Crystal record: GeSi4C5 (I-4m2)

GeSi4C5 was derived from SnSi4C5 (I-4m2; itself made from SiC by substitution) by replacing Sn by Ge.

How was it computed?
We optimised the atoms and lattice with plane-wave PBEsol, keeping the symmetry. We then ran the hybrid PBE0 on the result. For comparison we relaxed it with the machine-learned potential PET-OMat-S.

Computing times, on virtual CPUs of a shared Intel Xeon (Granite Rapids) server
Method | k-points | One run
PBEsol | 11×11×11 | 1.7 min on 1 CPU
r2SCAN | 11×11×11 | 80 s on 1 CPU
PBE0 | 6×6×6 | 3.2 min on 2 CPUs
PET-OMat-S | n/a | under 1 s on 1 CPU
One run is the wall time to compute the 10-atom cell from scratch, at fixed geometry with those k-points, plus any analysis of its bands, orbitals and charges, which differs between methods.

The formation energy's elemental references include diamond-cubic C.

Where are the atoms?
The crystal is tetragonal (I-4m2). Its primitive cell in JSON:
{"lattice_angstrom": [[-1.5555, 1.5555, 10.9878], [1.5555, -1.5555, 10.9878], [1.5555, 1.5555, -10.9878]], "species": ["C", "C", "C", "C", "C", "Si", "Si", "Si", "Si", "Ge"], "fractional": [[0.8039, 0.8039, 0.0], [0.4016, 0.4016, 0.0], [0.0, 0.0, 0.0], [0.5984, 0.5984, 0.0], [0.1961, 0.1961, 0.0], [0.4508, 0.9508, 0.5], [0.0492, 0.5492, 0.5], [0.6476, 0.1476, 0.5], [0.8524, 0.3524, 0.5], [0.25, 0.75, 0.5]]}

What is known of its stability?
At 0 K, PET-OMat-S finds no imaginary vibration at the zone centre.

What does the calculation predict?
Band gap (eV): PBEsol gives 1.27, PBE0 gives 2.94
Formation energy (eV/atom): PBEsol gives −0.139, PET-OMat-S gives −0.133
Volume per atom (Å³): PBEsol gives 10.63, PET-OMat-S gives 10.80
Bulk modulus (GPa): PET-OMat-S gives 198

In PBEsol the gap is indirect; the valence edge is mainly C p; the conduction edge is mainly Si p and C s.